Computed properties of In2ZnGe (Cmcm)

In2ZnGe was derived from Na2ZnGe (Cmcm) by replacing Na by In.

How was it computed?
We optimised the atoms and lattice with plane-wave PBE in VASP, keeping the symmetry. For comparison we relaxed it with the machine-learned potential SevenNet-0.

Computing times, on virtual CPUs of a shared server
Method | k-points | One run
PBE (VASP) | 6×6×7 | not given
r2SCAN (GPAW) | 6×6×7 | 4.4 min on 4 CPUs
SevenNet-0 | n/a | under 1 s on 1 CPU
One run is the wall time to compute the 8-atom cell from scratch, at fixed geometry with those k-points, plus any analysis of its bands, orbitals and charges, which differs between methods.

A machine-learned potential finds that this structure, once disturbed, distorts and gains at least 27 meV per atom. The density of states is a broadened average over interpolated bands, and can be 20% or more from the value at the Fermi level itself.

What does the calculation predict?
Formation energy (eV/atom): PBE gives 0.116, SevenNet-0 gives 0.088
Volume per atom (Å³): PBE gives 23.16, SevenNet-0 gives 23.63
Density of states at E_F (states/eV per atom): PBE gives 0.37

It has no band gap in PBE. With 8×8×9 k-points in place of 6×6×7, PBE gives a density of states at E_F of 0.40 states/eV per atom.

What is known of its stability?
At 0 K, SevenNet-0 finds it unstable, with imaginary vibration at the zone centre (down to 33i cm⁻¹). In PBE it is unstable against its elements.

Where are the atoms?
{"space_group": "Cmcm (No. 63)", "abc_angstrom": [9.771, 6.646, 5.708], "angles": [90, 90, 90], "sites": [["In", "8g", 0.1866, 0.1756, 0.25], ["Zn", "4b", 0, 0.5, 0], ["Ge", "4c", 0, 0.1787, 0.75]]}